Relaxed structures: CuAlO2

The amount of Na in CuAlO2 was varied, by putting it in place of one Cu atom in cells of 72, 32 and 16 atoms. In each cell the atoms and the lattice relaxed.

CuAlO2 (P63/mmc), relaxed in LAK (VASP):
{"group": "P6_3/mmc", "cell": {"a": 2.866, "c": 11.432}, "sites": [["Al", "2a", 0, 0, 0], ["Cu", "2c", "1/3", "2/3", 0.25], ["O", "4f", "1/3", "2/3", 0.0843]]}

Na substituting for Cu in CuAlO2 (P63/mmc), 5.56% Na, relaxed in HSE06 (our DFT code):
{"group": "P-6m2", "cell": {"a": 8.574, "c": 11.328}, "sites": [["Al", "6n", 0.2204, 0.1102, 0.253], ["Al", "6n", 0.2224, 0.4447, 0.2501], ["Al", "6n", 0.5554, 0.1109, 0.25], ["Cu", "1c", "1/3", "2/3", 0], ["Cu", "1e", "2/3", "1/3", 0], ["Cu", "3k", 0.1112, 0.5556, 0.5], ["Cu", "3k", 0.1143, 0.2286, 0.5], ["Cu", "3k", 0.4453, 0.2226, 0.5], ["Cu", "6l", 0.3411, 0.0005, 0], ["Na", "1a", 0, 0, 0], ["O", "2g", 0, 0, 0.1782], ["O", "2h", "1/3", "2/3", 0.1645], ["O", "2i", "2/3", "1/3", 0.1647], ["O", "6n", 0.111, 0.5555, 0.3346], ["O", "6n", 0.1139, 0.2278, 0.3374], ["O", "6n", 0.4446, 0.2223, 0.335], ["O", "12o", 0, 0.3329, 0.1644]]}

Na substituting for Cu in CuAlO2 (P63/mmc), 5.56% Na, relaxed in PBEsol (our DFT code):
{"group": "P-6m2", "cell": {"a": 8.564, "c": 11.309}, "sites": [["Al", "6n", 0.2204, 0.1102, 0.2532], ["Al", "6n", 0.2224, 0.4448, 0.25], ["Al", "6n", 0.5554, 0.1109, 0.2501], ["Cu", "1c", "1/3", "2/3", 0], ["Cu", "1e", "2/3", "1/3", 0], ["Cu", "3k", 0.1114, 0.5557, 0.5], ["Cu", "3k", 0.1157, 0.2313, 0.5], ["Cu", "3k", 0.4456, 0.2228, 0.5], ["Cu", "6l", 0.3453, 0.0008, 0], ["Na", "1a", 0, 0, 0], ["O", "2g", 0, 0, 0.1783], ["O", "2h", "1/3", "2/3", 0.1639], ["O", "2i", "2/3", "1/3", 0.1643], ["O", "6n", 0.1111, 0.5555, 0.3352], ["O", "6n", 0.1141, 0.2282, 0.338], ["O", "6n", 0.4446, 0.2223, 0.3356], ["O", "12o", 0.3331, 0.0001, 0.1638]]}

Na substituting for Cu in CuAlO2 (P63/mmc), 5.56% Na, relaxed in r2SCAN (our DFT code):
{"group": "P-6m2", "cell": {"a": 8.548, "c": 11.334}, "sites": [["Al", "6n", 0.2204, 0.1102, 0.2529], ["Al", "6n", 0.2224, 0.4448, 0.2501], ["Al", "6n", 0.5555, 0.1109, 0.2501], ["Cu", "1c", "1/3", "2/3", 0], ["Cu", "1e", "2/3", "1/3", 0], ["Cu", "3k", 0.1112, 0.5556, 0.5], ["Cu", "3k", 0.1152, 0.2304, 0.5], ["Cu", "3k", 0.4455, 0.2228, 0.5], ["Cu", "6l", 0.344, 0.0006, 0], ["Na", "1a", 0, 0, 0], ["O", "2g", 0, 0, 0.1782], ["O", "2h", "1/3", "2/3", 0.1644], ["O", "2i", "2/3", "1/3", 0.1646], ["O", "6n", 0.111, 0.5555, 0.3347], ["O", "6n", 0.1139, 0.2279, 0.3376], ["O", "6n", 0.4445, 0.2223, 0.3351], ["O", "12o", 0.3331, 0, 0.1642]]}

Na substituting for Cu in CuAlO2 (P63/mmc), 12.5% Na, relaxed in HSE06 (our DFT code):
{"group": "P-6m2", "cell": {"a": 5.725, "c": 11.376}, "sites": [["Al", "2h", "1/3", "2/3", 0.2506], ["Al", "6n", 0.3306, 0.1653, 0.2529], ["Cu", "1f", "2/3", "1/3", 0.5], ["Cu", "3j", 0.5006, 0.0012, 0], ["Cu", "3k", 0.17, 0.3399, 0.5], ["Na", "1a", 0, 0, 0], ["O", "2g", 0, 0, 0.1775], ["O", "2i", "2/3", "1/3", 0.3348], ["O", "6n", 0.0002, 0.5001, 0.1638], ["O", "6n", 0.1699, 0.3397, 0.3369]]}

Na substituting for Cu in CuAlO2 (P63/mmc), 12.5% Na, relaxed in PBEsol (our DFT code):
{"group": "P-6m2", "cell": {"a": 5.723, "c": 11.356}, "sites": [["Al", "2h", "1/3", "2/3", 0.2503], ["Al", "6n", 0.3304, 0.1652, 0.2532], ["Cu", "1f", "2/3", "1/3", 0.5], ["Cu", "3j", 0.5008, 0.0017, 0], ["Cu", "3k", 0.1713, 0.3426, 0.5], ["Na", "1a", 0, 0, 0], ["O", "2g", 0, 0, 0.1777], ["O", "2i", "2/3", "1/3", 0.3355], ["O", "6n", 0.1702, 0.3403, 0.3375], ["O", "6n", 0.5, 0.0001, 0.1632]]}

Na substituting for Cu in CuAlO2 (P63/mmc), 12.5% Na, relaxed in r2SCAN (our DFT code):
{"group": "P-6m2", "cell": {"a": 5.71, "c": 11.38}, "sites": [["Al", "2h", "1/3", "2/3", 0.2504], ["Al", "6n", 0.3304, 0.1652, 0.2529], ["Cu", "1f", "2/3", "1/3", 0.5], ["Cu", "3j", 0.5007, 0.0014, 0], ["Cu", "3k", 0.1708, 0.3416, 0.5], ["Na", "1a", 0, 0, 0], ["O", "2g", 0, 0, 0.1775], ["O", "2i", "2/3", "1/3", 0.3349], ["O", "6n", 0.0001, 0.5001, 0.1636], ["O", "6n", 0.17, 0.34, 0.337]]}

Na substituting for Cu in CuAlO2 (P63/mmc), 25% Na, relaxed in HSE06 (our DFT code):
16
Lattice="2.8508 0 0 -1.4254 2.4689 0 0 0 22.4024" pbc="T T T"
Al -1.339 2.415 0.067
O 0.086 1.592 1.086
Na -1.339 2.415 2.806
O 0.086 1.592 4.526
Al -1.339 2.415 5.544
O 1.512 0.769 6.499
Cu 1.512 0.769 8.361
O 1.512 0.769 10.222
Al -1.339 2.415 11.184
O 0.086 1.592 12.146
Cu 0.086 1.592 14.007
O 0.086 1.592 15.868
Al -1.339 2.415 16.83
O 1.512 0.769 17.791
Cu 1.512 0.769 19.653
O 1.512 0.769 21.515

Na substituting for Cu in CuAlO2 (P63/mmc), 25% Na, relaxed in PBEsol (our DFT code):
16
Lattice="2.85 0 0 -1.425 2.4682 0 0 0 22.3794" pbc="T T T"
Al -1.339 2.414 0.057
O 0.086 1.591 1.085
Na -1.339 2.414 2.803
O 0.086 1.591 4.52
Al -1.339 2.414 5.549
O 1.511 0.769 6.506
Cu 1.511 0.769 8.359
O 1.511 0.769 10.21
Al -1.339 2.414 11.176
O 0.086 1.591 12.141
Cu 0.086 1.591 13.992
O 0.086 1.591 15.844
Al -1.339 2.414 16.809
O 1.511 0.769 17.775
Cu 1.511 0.769 19.626
O 1.511 0.769 21.478

Na substituting for Cu in CuAlO2 (P63/mmc), 25% Na, relaxed in r2SCAN (our DFT code):
16
Lattice="2.8443 0 0 -1.4222 2.4632 0 0 0 22.4035" pbc="T T T"
Al -1.336 2.409 0.07
O 0.086 1.588 1.092
Na -1.336 2.409 2.806
O 0.086 1.588 4.52
Al -1.336 2.409 5.542
O 1.508 0.767 6.498
Cu 1.508 0.767 8.359
O 1.508 0.767 10.22
Al -1.336 2.409 11.183
O 0.086 1.588 12.147
Cu 0.086 1.588 14.007
O 0.086 1.588 15.868
Al -1.336 2.409 16.832
O 1.508 0.767 17.795
Cu 1.508 0.767 19.656
O 1.508 0.767 21.517

Na substituting for Cu in CuAlO2 (P63/mmc), 25% Na, relaxed in LAK (VASP):
16
Lattice="2.8608 0 0 -1.4304 2.4775 0 0 0 22.5865" pbc="T T T"
Al -1.344 2.423 0.102
O 0.087 1.597 1.123
Na -1.344 2.423 2.829
O 0.087 1.597 4.534
Al -1.344 2.423 5.556
O 1.517 0.771 6.512
Cu 1.517 0.771 8.407
O 1.517 0.771 10.3
Al -1.344 2.423 11.264
O 0.087 1.597 12.228
Cu 0.087 1.597 14.122
O 0.087 1.597 16.016
Al -1.344 2.423 16.98
O 1.517 0.771 17.944
Cu 1.517 0.771 19.837
O 1.517 0.771 21.732
